Relaxed structures: LiBiSeTe

Films of LiBiSeTe with (100) faces were cut to different thicknesses. Each has the bulk's composition, and bare surfaces. Indices refer to the conventional cell of the ordered crystal (Pmn21). The in-plane lattice was held at the bulk's, and all atoms relaxed.

The (100) surface of LiBiSeTe (Pmn21), 4.4 Å film, relaxed in PBEsol (VASP):
8
Lattice="11.5117 0 0 0 4.1716 0 0 0 15.2221" pbc="T T F"
Te 11.495 0.522 5.717
Li 5.146 0.521 6.772
Bi 9.719 2.607 7.161
Se 3.918 2.607 7.548
Se 7.594 0.521 7.675
Bi 1.793 0.521 8.061
Li 6.366 2.607 8.45
Te 0.017 2.607 9.505

The (100) surface of LiBiSeTe (Pmn21), 6.7 Å film, relaxed in PBEsol (VASP):
12
Lattice="11.5117 0 0 0 4.1716 0 0 0 17.4442" pbc="T T F"
Se 4.309 2.562 6.351
Li 5.78 0.467 6.569
Te 10.623 0.598 6.552
Bi 2.214 0.426 6.769
Se 7.11 0.488 8.722
Te 1.078 2.565 8.722
Li 5.523 2.596 8.722
Bi 9.495 2.931 8.722
Bi 2.214 0.426 10.675
Li 5.78 0.467 10.875
Te 10.623 0.598 10.892
Se 4.309 2.562 11.093

The (100) surface of LiBiSeTe (Pmn21), 8.9 Å film, relaxed in PBEsol (VASP):
16
Lattice="11.5117 0 0 0 4.1716 0 0 0 19.6663" pbc="T T F"
Se 4.294 1.564 6.191
Te 9.693 1.564 6.181
Li 5.535 3.65 6.43
Bi 1.721 1.564 6.757
Bi 9.411 3.65 8.209
Li 5.378 1.564 8.598
Se 6.78 3.65 8.59
Te 1.397 3.65 8.789
Te 10.114 1.564 10.877
Se 4.732 1.564 11.077
Li 6.134 3.65 11.069
Bi 2.1 1.564 11.458
Bi 9.791 3.65 12.909
Li 5.977 1.564 13.237
Se 7.217 3.65 13.475
Te 1.819 3.65 13.485
